Relaxed structures: TiPdAu6

In TiPdAu6, every Au atom was replaced by Zn or Pt. Each began in the structure of TiPdAu6, and the atoms and the lattice relaxed within its symmetry.

TiPdZn6 (C2/m), relaxed in PBEsol (VASP):
{"group": "C2/m", "cell": {"a": 8.724, "b": 3.972, "c": 7.172, "beta": 114.2}, "sites": [["Pd", "2c", 0, 0, 0.5], ["Ti", "2a", 0, 0, 0], ["Zn", "4i", 0.0158, 0.5, 0.7498], ["Zn", "4i", 0.2427, 0.5, 0.136], ["Zn", "4i", 0.2483, 0.5, 0.6151]]}

TiPdPt6 (C2/m), relaxed in PBEsol (VASP):
{"group": "C2/m", "cell": {"a": 8.76, "b": 3.877, "c": 7.822, "beta": 116.58}, "sites": [["Pd", "2c", 0, 0, 0.5], ["Pt", "4i", 0.0009, 0.5, 0.2409], ["Pt", "4i", 0.2496, 0.5, 0.6275], ["Pt", "4i", 0.2498, 0.5, 0.1241], ["Ti", "2a", 0, 0, 0]]}

TiPdZn6 (C2/m), held on the lattice of TiPdAu6, relaxed in r2SCAN (VASP):
{"group": "C2/m", "cell": {"a": 8.989, "b": 4.092, "c": 8.312, "beta": 117.76}, "sites": [["Pd", "2c", 0, 0, 0.5], ["Ti", "2a", 0, 0, 0], ["Zn", "4i", 0.0255, 0.5, 0.7497], ["Zn", "4i", 0.2396, 0.5, 0.1534], ["Zn", "4i", 0.2413, 0, 0.3802]]}

TiPdZn6 (C2/m), held on the lattice of TiPdAu6, relaxed in PBEsol (VASP):
{"group": "C2/m", "cell": {"a": 8.929, "b": 4.043, "c": 8.191, "beta": 117.48}, "sites": [["Pd", "2c", 0, 0, 0.5], ["Ti", "2a", 0, 0, 0], ["Zn", "4i", 0.0188, 0.5, 0.7488], ["Zn", "4i", 0.2436, 0.5, 0.1464], ["Zn", "4i", 0.2442, 0, 0.3803]]}
